Trigonal CdIn4As4Se from first principles

CdIn4As4Se was modelled from CdIn4As4S (R3m) by replacing S by Se.

The geometry is from PBE (420 eV cutoff) under symmetry constraints. Values from the machine-learned potential MACE-MPA-0 and r2SCAN follow a separate relaxation.

Computing times, on virtual CPUs of a shared Intel Xeon (Granite Rapids) server
Method | k-points | One run
PBE | 6×6×6 | 3.5 min on 1 CPU
r2SCAN | 6×6×6 | 5.7 min on 1 CPU
MACE-MPA-0 | n/a | under 1 s on 1 CPU
One run is the wall time to compute the 10-atom cell from scratch, at fixed geometry with those k-points, plus any analysis of its bands, orbitals and charges, which differs between methods.

Property | Method and value
Band gap (eV) | PBE gives 0.00, r2SCAN gives 0.10
Formation energy (eV/atom) | PBE gives −0.308, MACE-MPA-0 gives −0.318, r2SCAN gives −0.456
Volume per atom (Å³) | PBE gives 29.67, MACE-MPA-0 gives 29.85, r2SCAN gives 28.59
Bulk modulus (GPa) | MACE-MPA-0 gives 50
Highest TO phonon at Γ (cm⁻¹) | PBE gives 211, MACE-MPA-0 gives 217

It has no band gap in PBE.

At 0 K, PBE finds no imaginary vibration at the zone centre.

The crystal is trigonal (R3m). Its primitive cell in POSCAR format:
CdIn4As4Se
1.0
2.1883 1.2634 17.8862
-2.1883 1.2634 17.8862
0 -2.5268 17.8862
Se As Cd In
1 4 1 4
Direct
0.649 0.649 0.649
0.0504 0.0504 0.0504
0.4502 0.4502 0.4502
0.8501 0.8501 0.8501
0.25 0.25 0.25
0.0013 0.0013 0.0013
0.4 0.4 0.4
0.7999 0.7999 0.7999
0.1998 0.1998 0.1998
0.5994 0.5994 0.5994

Cd has 1 As at 2.63 and 3 Se at 2.72 Å.